Relaxed structures: MgC5P2H16O9Cl2

One point defect at a time was put into MgC5P2H16O9Cl2: C vacancy (site 3 of 5); C vacancy (site 4 of 5); O vacancy (site 1 of 9). The perfect cell has 70 atoms. Its lattice was held, and the atoms relaxed.

MgC5P2H16O9Cl2 (P-1), relaxed in r2SCAN+rVV10:
{"group": "P-1", "cell": {"a": 7.29, "b": 8.255, "c": 11.668, "alpha": 94.71, "beta": 97.94, "gamma": 92.66}, "sites": [["C", "2i", 0.1051, 0.6164, 0.8968], ["C", "2i", 0.1151, 0.79, 0.9491], ["C", "2i", 0.3841, 0.3149, 0.7586], ["C", "2i", 0.3993, 0.13, 0.1592], ["C", "2i", 0.4921, 0.8961, 0.7256], ["Cl", "2i", 0.2809, 0.201, 0.8601], ["Cl", "2i", 0.3992, 0.5917, 0.17], ["H", "2i", 0.0217, 0.8026, 0.0144], ["H", "2i", 0.0221, 0.6946, 0.4588], ["H", "2i", 0.0276, 0.8403, 0.3058], ["H", "2i", 0.0329, 0.4221, 0.1492], ["H", "2i", 0.0756, 0.8716, 0.882], ["H", "2i", 0.1441, 0.5323, 0.9623], ["H", "2i", 0.1668, 0.7167, 0.5695], ["H", "2i", 0.172, 0.3285, 0.4125], ["H", "2i", 0.1862, 0.4852, 0.3531], ["H", "2i", 0.2097, 0.9483, 0.3315], ["H", "2i", 0.2511, 0.1277, 0.165], ["H", "2i", 0.2557, 0.8257, 0.9913], ["H", "2i", 0.3443, 0.9024, 0.7299], ["H", "2i", 0.4244, 0.0366, 0.0925], ["H", "2i", 0.4421, 0.2485, 0.1339], ["H", "2i", 0.4872, 0.1974, 0.3416], ["Mg", "1b", 0, 0, 0.5], ["Mg", "1h", 0.5, 0.5, 0.5], ["O", "2i", 0.0354, 0.3952, 0.6782], ["O", "2i", 0.0506, 0.7584, 0.5352], ["O", "2i", 0.0771, 0.9488, 0.3369], ["O", "2i", 0.2375, 0.6076, 0.8152], ["O", "2i", 0.2512, 0.0991, 0.5729], ["O", "2i", 0.2623, 0.4009, 0.3845], ["O", "2i", 0.3188, 0.5516, 0.6185], ["O", "2i", 0.4386, 0.9494, 0.311], ["O", "2i", 0.4553, 0.7198, 0.4361], ["P", "2i", 0.2278, 0.4739, 0.7095], ["P", "2i", 0.431, 0.1786, 0.6312]]}

A neutral C vacancy (site 3 of 5) in MgC5P2H16O9Cl2 (P-1), 70-atom cell, relaxed in r2SCAN+D3(BJ) (doubtful: the result may have an error that comes from the set-up or the analysis):
69
Lattice="7.298 0.0446 -0.0056 -0.4424 8.2488 -0.0335 -1.5971 -1.004 11.5527" pbc="T T T"
H 5.276 1.492 0.121
H 5.893 3.891 0.455
C 6.234 1.759 0.563
H 2.846 0.14 1.073
C 6.156 3.126 1.187
H 6.499 1.012 1.313
H 2.906 1.868 1.463
Cl 4.732 6.481 1.611
H -0.21 3.364 1.684
C 2.58 0.892 1.817
H 1.496 0.912 1.932
Cl 2.416 4.75 1.954
O 5.101 3.077 2.174
C 3.838 5.453 2.781
H 4.326 0.553 3.05
C 3.242 0.603 3.134
P 4.954 4.094 3.369
H -0.622 6.618 3.523
O 2.31 7.554 3.582
O 6.277 4.714 3.72
H 0.617 7.491 3.818
H 2.975 1.33 3.893
O -0.357 7.481 3.879
H 0.587 3.681 4.103
P 3.232 6.451 4.242
O 4.178 3.379 4.431
O 1.14 2.975 4.483
H 0.483 2.317 4.773
O 4.415 7.06 4.904
H 5.291 1.926 4.96
O 2.343 5.545 5.03
O 6.11 1.564 5.345
H -0.854 5.272 5.298
Mg -0.763 -0.498 5.781
Mg 2.648 3.682 5.794
H 6.175 2.02 6.22
O -0.804 5.724 6.174
O 2.967 1.801 6.503
O 0.914 0.259 6.61
H -0.001 5.352 6.586
H 4.842 4.991 6.787
O 4.166 4.373 7.12
O 1.124 4 7.216
P 2.091 0.875 7.278
H 4.699 3.635 7.464
H 2.383 6.018 7.534
H 4.716 -0.191 7.711
O 5.69 -0.187 7.65
O -0.951 2.557 7.784
O 3.014 -0.224 7.945
H 5.954 0.686 7.986
P 0.339 3.198 8.209
C 2.083 6.701 8.318
H 0.997 6.735 8.368
C 1.489 1.853 8.75
O 0.091 4.107 9.481
Cl 2.912 2.571 9.561
C 2.701 6.35 9.64
H 3.789 6.363 9.571
Cl 0.649 0.777 9.91
H 5.356 4.336 9.875
H 2.383 5.348 9.922
C -1.047 3.861 10.331
H 2.385 7.044 10.417
H -1.186 2.793 10.485
H -1.249 6.741 10.477
H -1.258 6.716 11.219
H 5.389 0.74 11.328
H -0.834 4.35 11.277

A neutral C vacancy (site 3 of 5) in MgC5P2H16O9Cl2 (P-1), 70-atom cell, relaxed in rVV10 (doubtful: the result may have an error that comes from the set-up or the analysis):
69
Lattice="7.3476 0.0567 0.0074 -0.4321 8.2894 -0.0642 -1.5888 -1.0535 11.5512" pbc="T T T"
H 5.382 1.467 0.034
H 6.007 3.87 0.425
C 6.336 1.72 0.512
H 2.851 0.107 1.025
C 6.257 3.088 1.155
H 6.578 0.953 1.261
H 2.918 1.85 1.402
Cl 4.783 6.487 1.553
H -0.158 3.304 1.663
C 2.584 0.871 1.768
H 1.492 0.897 1.879
Cl 2.452 4.732 1.908
O 5.172 3.039 2.138
C 3.885 5.452 2.745
H 4.34 0.541 3.016
C 3.249 0.594 3.097
P 5.02 4.085 3.341
H -0.616 6.624 3.484
O 2.318 7.573 3.534
O 6.359 4.723 3.691
O -0.354 7.502 3.84
H 0.633 7.518 3.772
H 2.978 1.333 3.854
H 0.625 3.679 4.066
P 3.268 6.471 4.219
O 4.245 3.355 4.423
O 1.172 2.959 4.459
H 0.489 2.317 4.771
O 4.455 7.112 4.883
H 5.373 1.965 4.971
O 2.375 5.554 5.025
H -0.853 5.27 5.275
O 6.193 1.59 5.378
Mg -0.763 -0.513 5.797
Mg 2.687 3.675 5.794
O -0.82 5.723 6.166
H 6.238 2.043 6.268
O 3.022 1.783 6.521
O 0.937 0.231 6.642
H -0.015 5.338 6.594
H 4.907 4.998 6.8
O 4.21 4.383 7.14
O 1.12 4.007 7.209
P 2.129 0.857 7.314
H 4.741 3.644 7.519
H 2.427 5.996 7.592
O 5.745 -0.18 7.705
H 4.759 -0.215 7.776
O -0.968 2.554 7.859
O 3.061 -0.26 8.002
H 5.988 0.717 8.031
P 0.352 3.209 8.249
C 2.101 6.698 8.358
H 1.007 6.751 8.363
C 1.527 1.861 8.798
O 0.135 4.172 9.519
Cl 2.965 2.603 9.609
H 3.758 6.343 9.698
C 2.662 6.36 9.719
H -1.388 6.841 9.832
Cl 0.691 0.785 9.987
H 5.432 4.198 9.992
H 2.304 5.365 10.01
C -0.952 3.915 10.457
H 2.328 7.08 10.476
H -1.344 6.657 10.557
H -0.925 2.873 10.791
H 5.525 0.658 11.288
H -0.781 4.582 11.306

A neutral C vacancy (site 3 of 5) in MgC5P2H16O9Cl2 (P-1), 70-atom cell, relaxed in r2SCAN+rVV10 (doubtful: the result may have an error that comes from the set-up or the analysis):
69
Lattice="7.2901 0.0485 -0.0055 -0.4375 8.2435 -0.0308 -1.5957 -1.0006 11.5153" pbc="T T T"
H 5.258 1.493 0.115
H 5.889 3.893 0.447
C 6.222 1.757 0.55
H 2.852 0.155 1.061
C 6.152 3.123 1.175
H 6.491 1.008 1.298
H 2.917 1.884 1.454
Cl 4.73 6.486 1.599
H -0.201 3.354 1.671
C 2.587 0.908 1.807
H 1.502 0.931 1.921
Cl 2.416 4.75 1.941
O 5.1 3.076 2.166
C 3.837 5.455 2.769
H 4.332 0.559 3.042
C 3.247 0.613 3.125
P 4.954 4.098 3.357
H -0.616 6.613 3.506
O 2.313 7.559 3.569
O 6.278 4.719 3.704
H 0.62 7.495 3.8
H 2.98 1.34 3.886
O -0.356 7.48 3.861
H 0.589 3.677 4.088
P 3.228 6.451 4.231
O 4.178 3.386 4.421
O 1.144 2.971 4.469
H 0.487 2.311 4.757
H 5.279 1.927 4.941
O 4.413 7.053 4.899
O 2.333 5.546 5.013
O 6.1 1.566 5.325
H -0.843 5.271 5.283
Mg -0.761 -0.496 5.762
Mg 2.648 3.685 5.78
H 6.166 2.023 6.2
O -0.794 5.724 6.16
O 2.977 1.805 6.486
O 0.917 0.269 6.582
H 0.01 5.352 6.571
H 4.84 5.001 6.771
O 4.163 4.382 7.106
O 1.128 4.003 7.199
P 2.094 0.88 7.257
H 4.697 3.642 7.447
H 2.382 6.014 7.51
O 5.69 -0.184 7.636
H 4.715 -0.192 7.697
O -0.949 2.556 7.762
O 3.013 -0.223 7.925
H 5.951 0.692 7.969
P 0.34 3.199 8.19
H 0.991 6.735 8.342
C 2.079 6.697 8.296
C 1.491 1.856 8.729
Cl 2.914 2.576 9.539
O 0.088 4.105 9.463
C 2.692 6.342 9.62
H 3.781 6.359 9.556
H 5.343 4.347 9.849
Cl 0.653 0.779 9.889
H 2.374 5.337 9.899
C -1.058 3.855 10.305
H -1.204 2.786 10.443
H -1.222 6.726 10.438
H 2.369 7.034 10.399
H -1.252 6.71 11.181
H 5.373 0.739 11.269
H -0.847 4.332 11.259

A neutral C vacancy (site 4 of 5) in MgC5P2H16O9Cl2 (P-1), 70-atom cell, relaxed in r2SCAN+D3(BJ) (doubtful: the result may have an error that comes from the set-up or the analysis):
69
Lattice="7.298 0.0446 -0.0056 -0.4424 8.2488 -0.0335 -1.5971 -1.004 11.5527" pbc="T T T"
H 5.285 1.447 0.13
H -0.277 6.452 0.147
H 5.895 3.866 0.381
C 6.22 1.737 0.609
H 2.872 0.244 1.049
C 6.118 3.136 1.161
H 6.446 1.029 1.407
H 2.819 1.954 1.494
Cl 4.614 6.559 1.623
H -0.269 3.393 1.686
C 2.533 0.951 1.805
H 1.446 0.906 1.873
Cl 2.323 4.79 1.962
O 5.018 3.149 2.101
C 3.749 5.499 2.776
H 4.243 0.63 3.092
C 3.157 0.66 3.14
P 4.883 4.141 3.319
H -0.705 6.662 3.448
O 2.233 7.599 3.568
O 6.209 4.756 3.665
O -0.444 7.528 3.803
H 0.531 7.535 3.758
H 2.851 1.376 3.894
H 0.518 3.729 4.075
P 3.15 6.496 4.235
O 4.113 3.414 4.377
O 1.071 3.03 4.463
H 0.418 2.37 4.754
O 4.343 7.102 4.883
H 5.2 2.008 4.959
O 2.266 5.599 5.035
H -0.882 5.311 5.243
O 6.019 1.625 5.324
Mg 6.458 -0.406 5.706
Mg 2.607 3.735 5.763
O -0.832 5.766 6.118
H 6.119 2.071 6.198
O 2.935 1.826 6.397
O 0.843 0.327 6.455
H -0.032 5.395 6.534
H 4.822 5.032 6.733
P 2.039 0.889 7.129
O 4.156 4.398 7.056
O 1.145 4.027 7.207
H 4.701 3.68 7.42
O 5.654 -0.168 7.604
O 2.953 -0.293 7.681
H 4.685 -0.237 7.655
O -0.951 2.622 7.787
H 2.047 7.142 7.885
H 5.874 0.708 7.959
P 0.369 3.211 8.199
C 1.486 1.791 8.658
H 2.953 5.551 8.811
Cl 2.948 2.407 9.483
O 0.226 4.089 9.496
Cl 0.623 0.678 9.766
H 5.506 3.785 9.83
C 2.846 5.967 9.811
H 1.85 6.38 9.961
H 3.592 6.742 9.973
H -1.305 6.153 10.176
C -0.908 4.056 10.393
H 2.985 5.157 10.519
C -1.068 5.439 10.966
H -0.692 3.317 11.165
H 5.418 0.687 11.416
H -0.151 5.746 11.465

A neutral C vacancy (site 4 of 5) in MgC5P2H16O9Cl2 (P-1), 70-atom cell, relaxed in rVV10 (doubtful: the result may have an error that comes from the set-up or the analysis):
69
Lattice="7.3476 0.0567 0.0074 -0.4321 8.2894 -0.0642 -1.5888 -1.0535 11.5512" pbc="T T T"
H 1.446 6.865 -0.045
H 5.368 1.401 0.062
H -0.301 6.612 0.155
H 5.973 3.838 0.333
C 6.31 1.695 0.542
H 2.942 0.245 0.999
C 6.206 3.097 1.11
H 6.551 0.974 1.335
H 2.871 1.965 1.451
H -0.223 3.344 1.624
Cl 4.689 6.57 1.566
H 1.485 0.902 1.801
C 2.581 0.953 1.756
Cl 2.379 4.776 1.888
O 5.096 3.101 2.068
C 3.81 5.5 2.728
H 4.279 0.625 3.081
C 3.185 0.66 3.11
P 4.959 4.132 3.287
H -0.676 6.645 3.412
O 2.255 7.621 3.506
O 6.304 4.763 3.626
H 0.559 7.556 3.708
O -0.429 7.531 3.76
H 2.865 1.378 3.867
H 0.554 3.725 4.02
P 3.191 6.512 4.199
O 1.103 3.013 4.424
O 4.19 3.4 4.37
H 0.423 2.365 4.732
O 4.385 7.141 4.862
H 5.295 2.023 4.951
O 2.291 5.604 5.005
H -0.873 5.289 5.222
O 6.115 1.629 5.342
Mg 6.517 -0.43 5.731
Mg 2.638 3.732 5.753
O -0.848 5.747 6.11
H 6.188 2.075 6.233
O 2.97 1.814 6.402
O 0.879 0.258 6.487
H -0.043 5.375 6.548
H 4.873 5.034 6.749
O 4.183 4.408 7.081
P 2.077 0.863 7.157
O 1.139 4.033 7.199
H 4.724 3.678 7.461
O 3.031 -0.309 7.734
H 4.746 -0.255 7.714
O 5.728 -0.185 7.658
O -0.97 2.603 7.826
H 2.143 7.155 7.929
H 5.947 0.708 8.008
P 0.37 3.212 8.223
C 1.511 1.788 8.698
H 2.785 5.54 8.785
Cl 2.985 2.42 9.533
O 0.231 4.127 9.525
Cl 0.644 0.673 9.833
H 5.525 3.888 9.848
C 2.794 5.955 9.801
H 3.686 6.578 9.937
H 1.894 6.549 10.004
H -1.265 6.252 10.183
C -0.934 4.129 10.414
H 2.808 5.109 10.492
C -1.063 5.527 10.983
H -0.746 3.383 11.198
H 5.516 0.61 11.334

A neutral C vacancy (site 4 of 5) in MgC5P2H16O9Cl2 (P-1), 70-atom cell, relaxed in r2SCAN+rVV10 (doubtful: the result may have an error that comes from the set-up or the analysis):
69
Lattice="7.2901 0.0485 -0.0055 -0.4375 8.2435 -0.0308 -1.5957 -1.0006 11.5153" pbc="T T T"
H 5.277 1.444 0.126
H -0.276 6.449 0.167
H 5.892 3.867 0.368
C 6.216 1.736 0.599
H 2.873 0.253 1.036
C 6.114 3.136 1.149
H 6.447 1.029 1.399
H 2.822 1.966 1.48
Cl 4.606 6.566 1.614
H -0.264 3.39 1.676
C 2.535 0.962 1.793
H 1.446 0.918 1.861
Cl 2.318 4.791 1.952
O 5.014 3.15 2.088
C 3.744 5.503 2.766
H 4.246 0.636 3.081
C 3.158 0.67 3.129
P 4.88 4.145 3.305
H -0.701 6.657 3.431
O 6.208 4.76 3.649
O 2.233 7.604 3.558
H 0.533 7.537 3.741
O -0.444 7.526 3.785
H 2.854 1.387 3.884
H 0.518 3.726 4.059
P 3.145 6.496 4.226
O 1.074 3.026 4.448
O 4.109 3.419 4.365
H 0.421 2.363 4.737
H 5.186 2.01 4.941
O 4.339 7.096 4.879
O 2.255 5.601 5.022
H -0.873 5.31 5.228
O 6.008 1.627 5.304
Mg 6.451 -0.4 5.688
Mg 2.606 3.737 5.748
O -0.822 5.765 6.104
H 6.11 2.075 6.178
O 0.845 0.336 6.425
O 2.944 1.828 6.378
H -0.021 5.394 6.52
H 4.821 5.039 6.715
O 4.155 4.404 7.037
P 2.043 0.89 7.104
O 1.148 4.026 7.189
H 4.701 3.685 7.401
H 4.683 -0.237 7.639
O 5.653 -0.163 7.589
O 2.952 -0.297 7.655
O -0.949 2.62 7.767
H 5.869 0.716 7.942
H 2.047 7.133 7.859
P 0.371 3.209 8.18
C 1.49 1.79 8.636
H 2.964 5.553 8.779
Cl 2.953 2.407 9.46
O 0.228 4.086 9.479
Cl 0.629 0.674 9.743
H 5.497 3.787 9.805
C 2.843 5.96 9.781
H 1.837 6.354 9.927
H 3.575 6.75 9.954
H -1.313 6.151 10.152
C -0.91 4.055 10.371
H 2.99 5.147 10.485
C -1.07 5.44 10.942
H -0.696 3.315 11.145
H 5.412 0.688 11.363
H -0.15 5.75 11.437

A neutral O vacancy (site 1 of 9) in MgC5P2H16O9Cl2 (P-1), 70-atom cell, relaxed in r2SCAN+D3(BJ):
69
Lattice="7.298 0.0446 -0.0056 -0.4424 8.2488 -0.0335 -1.5971 -1.004 11.5527" pbc="T T T"
H 5.303 1.481 0.108
H -0.161 6.564 0.152
H 6.016 3.843 0.502
C 6.222 1.696 0.65
H 2.723 0.226 1.139
C 6.154 3.07 1.26
H 6.367 0.94 1.423
H 2.783 1.929 1.606
Cl 4.504 6.441 1.558
C 2.464 0.938 1.922
H -0.257 3.26 1.856
H 1.382 0.941 2.051
O 5 3.094 2.134
Cl 2.219 4.707 2.054
C 3.689 5.421 2.786
H 4.235 0.529 3.092
C 3.155 0.588 3.21
P 4.848 4.092 3.346
H -0.724 6.545 3.489
O 2.218 7.529 3.624
O 6.143 4.749 3.692
H 0.515 7.44 3.719
O -0.458 7.437 3.776
H 2.925 1.286 4.008
H 1.203 3.141 4.131
P 3.158 6.428 4.264
O 4.077 3.36 4.41
H 0.967 2.589 4.575
H 5.174 1.866 4.931
O 4.356 7.043 4.89
O 2.311 5.516 5.095
H -0.88 5.265 5.223
O 6.012 1.518 5.275
Mg 6.5 -0.442 5.699
Mg 2.805 3.746 5.941
H 6.163 2.038 6.09
O -0.793 5.736 6.094
O 2.936 1.805 6.482
H 0.043 5.396 6.459
O 0.879 0.261 6.574
H 4.949 5.06 6.817
O 1.13 3.93 7.073
P 2.05 0.877 7.25
O 4.302 4.417 7.172
H 4.881 3.688 7.479
O 5.668 -0.21 7.602
H 2.344 6.015 7.568
H 4.694 -0.199 7.653
O -0.979 2.6 7.754
O 2.98 -0.218 7.914
H 5.938 0.661 7.935
P 0.334 3.221 8.13
C 2.049 6.723 8.333
H 0.963 6.757 8.387
C 1.443 1.862 8.72
O 0.167 4.24 9.321
Cl 2.866 2.566 9.547
H 3.764 6.462 9.592
C 2.678 6.413 9.661
H 5.465 3.969 9.777
Cl 0.558 0.825 9.883
H 2.396 5.406 9.96
H -1.224 6.311 10.186
C -0.907 4.192 10.295
H 2.338 7.11 10.427
C -0.986 5.552 10.933
H -0.664 3.417 11.024
H -0.036 5.799 11.403
H 5.455 0.638 11.497

A neutral O vacancy (site 1 of 9) in MgC5P2H16O9Cl2 (P-1), 70-atom cell, relaxed in rVV10:
69
Lattice="7.3476 0.0567 0.0074 -0.4321 8.2894 -0.0642 -1.5888 -1.0535 11.5512" pbc="T T T"
H 5.397 1.448 0.028
H -0.215 6.618 0.196
H 6.081 3.833 0.433
C 6.314 1.674 0.584
H 2.737 0.244 1.104
C 6.231 3.056 1.197
H 6.463 0.911 1.361
Cl 4.533 6.461 1.486
H 2.801 1.955 1.585
H -0.23 3.248 1.787
C 2.475 0.956 1.897
H 1.384 0.964 2.022
Cl 2.239 4.697 2.001
O 5.056 3.069 2.079
C 3.723 5.43 2.737
H 4.253 0.53 3.076
C 3.166 0.597 3.193
P 4.906 4.096 3.301
H -0.717 6.548 3.426
O 6.219 4.767 3.636
O 2.226 7.561 3.577
O -0.46 7.456 3.714
H 0.526 7.47 3.654
H 2.937 1.295 4.001
H 1.205 3.148 4.085
P 3.186 6.451 4.234
O 4.142 3.351 4.391
H 0.943 2.588 4.517
H 5.266 1.902 4.912
O 4.392 7.085 4.866
O 2.332 5.525 5.077
H -0.868 5.255 5.18
O 6.101 1.535 5.281
Mg 6.553 -0.451 5.709
Mg 2.852 3.752 5.94
H 6.236 2.051 6.116
O -0.797 5.727 6.065
O 2.984 1.796 6.479
H 0.039 5.375 6.451
O 0.912 0.219 6.58
H 5.022 5.064 6.814
O 1.143 3.943 7.074
O 4.354 4.43 7.187
P 2.091 0.855 7.262
H 4.93 3.691 7.513
O 5.737 -0.215 7.641
H 2.381 6.009 7.56
H 4.75 -0.221 7.701
O -0.979 2.582 7.783
O 3.041 -0.248 7.945
H 5.995 0.675 7.968
P 0.35 3.221 8.155
C 2.099 6.719 8.338
H 1.007 6.77 8.4
C 1.479 1.855 8.751
O 0.178 4.268 9.354
Cl 2.916 2.574 9.587
H 3.831 6.425 9.594
C 2.736 6.394 9.668
H 5.507 3.98 9.822
Cl 0.594 0.808 9.938
H 2.436 5.383 9.967
H -1.258 6.336 10.229
C -0.916 4.204 10.336
H 2.408 7.098 10.444
C -1.017 5.57 10.98
H -0.662 3.425 11.068
H 5.568 0.576 11.431
H -0.07 5.83 11.469

A neutral O vacancy (site 1 of 9) in MgC5P2H16O9Cl2 (P-1), 70-atom cell, relaxed in r2SCAN+rVV10:
69
Lattice="7.2901 0.0485 -0.0055 -0.4375 8.2435 -0.0308 -1.5957 -1.0006 11.5153" pbc="T T T"
H 5.288 1.48 0.1
H -0.154 6.561 0.176
H 6.016 3.844 0.487
C 6.214 1.694 0.634
H 2.712 0.245 1.127
C 6.153 3.069 1.246
H 6.365 0.936 1.407
Cl 4.5 6.447 1.544
H 2.785 1.948 1.599
H -0.249 3.251 1.842
C 2.462 0.957 1.915
Cl 2.216 4.71 2.042
H 1.379 0.966 2.051
O 4.997 3.096 2.12
C 3.687 5.425 2.772
H 4.239 0.534 3.073
C 3.159 0.599 3.198
P 4.847 4.097 3.331
H -0.718 6.538 3.472
O 2.221 7.535 3.611
O 6.144 4.752 3.674
H 0.518 7.442 3.698
O -0.456 7.433 3.758
H 2.936 1.295 4.001
H 1.21 3.135 4.114
P 3.155 6.43 4.252
O 4.076 3.366 4.396
H 0.973 2.583 4.56
H 5.164 1.869 4.912
O 4.355 7.04 4.882
O 2.303 5.518 5.079
H -0.872 5.263 5.208
O 6.005 1.523 5.252
Mg 6.495 -0.436 5.679
Mg 2.804 3.748 5.924
H 6.158 2.043 6.067
O -0.785 5.736 6.079
H 0.051 5.395 6.444
O 0.883 0.269 6.546
O 2.946 1.808 6.466
H 4.945 5.067 6.801
O 1.129 3.926 7.051
P 2.054 0.88 7.228
O 4.296 4.425 7.157
H 4.875 3.694 7.464
H 2.331 6.009 7.54
H 4.693 -0.2 7.636
O 5.667 -0.203 7.584
O -0.98 2.595 7.736
O 2.977 -0.221 7.894
H 5.93 0.673 7.912
P 0.333 3.218 8.111
C 2.042 6.716 8.31
H 0.955 6.757 8.367
C 1.445 1.862 8.699
O 0.166 4.241 9.298
Cl 2.868 2.57 9.525
C 2.673 6.396 9.635
H 3.761 6.439 9.563
H 5.455 3.974 9.758
Cl 0.563 0.822 9.863
H 2.385 5.388 9.93
H -1.225 6.312 10.167
C -0.907 4.191 10.275
H 2.339 7.092 10.405
C -0.983 5.552 10.914
H -0.663 3.414 11.003
H 5.443 0.638 11.436
H -0.027 5.799 11.378
